Relaxed structures: ScGe

Biaxial strain was applied to ScGe in the (100) plane. Positive strain is tensile. The atoms and the rest of the lattice relaxed, so that the only stress is the imposed one.

ScGe (Cmcm), -1% biaxial strain in the (100) plane, relaxed in PBEsol (GPAW):
{"group": "Cmcm", "cell": {"a": 4.0, "b": 9.908, "c": 3.705}, "sites": [["Ge", "4c", 0, 0.4098, 0.75], ["Sc", "4c", 0, 0.1361, 0.75]]}

ScGe (Cmcm), -0.5% biaxial strain in the (100) plane, relaxed in PBEsol (GPAW):
{"group": "Cmcm", "cell": {"a": 3.985, "b": 9.958, "c": 3.723}, "sites": [["Ge", "4c", 0, 0.4099, 0.75], ["Sc", "4c", 0, 0.1363, 0.75]]}

ScGe (Cmcm), +0.5% biaxial strain in the (100) plane, relaxed in PBEsol (GPAW):
{"group": "Cmcm", "cell": {"a": 3.956, "b": 10.058, "c": 3.761}, "sites": [["Ge", "4c", 0, 0.4101, 0.75], ["Sc", "4c", 0, 0.1367, 0.75]]}

ScGe (Cmcm), +1% biaxial strain in the (100) plane, relaxed in PBEsol (GPAW):
{"group": "Cmcm", "cell": {"a": 3.942, "b": 10.108, "c": 3.779}, "sites": [["Ge", "4c", 0, 0.4102, 0.75], ["Sc", "4c", 0, 0.1368, 0.75]]}

ScGe (Cmcm), +1% biaxial strain in the (100) plane, other dimensions held, relaxed in PBEsol (GPAW):
{"group": "Cmcm", "cell": {"a": 3.97, "b": 10.108, "c": 3.779}, "sites": [["Ge", "4c", 0, 0.4101, 0.75], ["Sc", "4c", 0, 0.1365, 0.75]]}
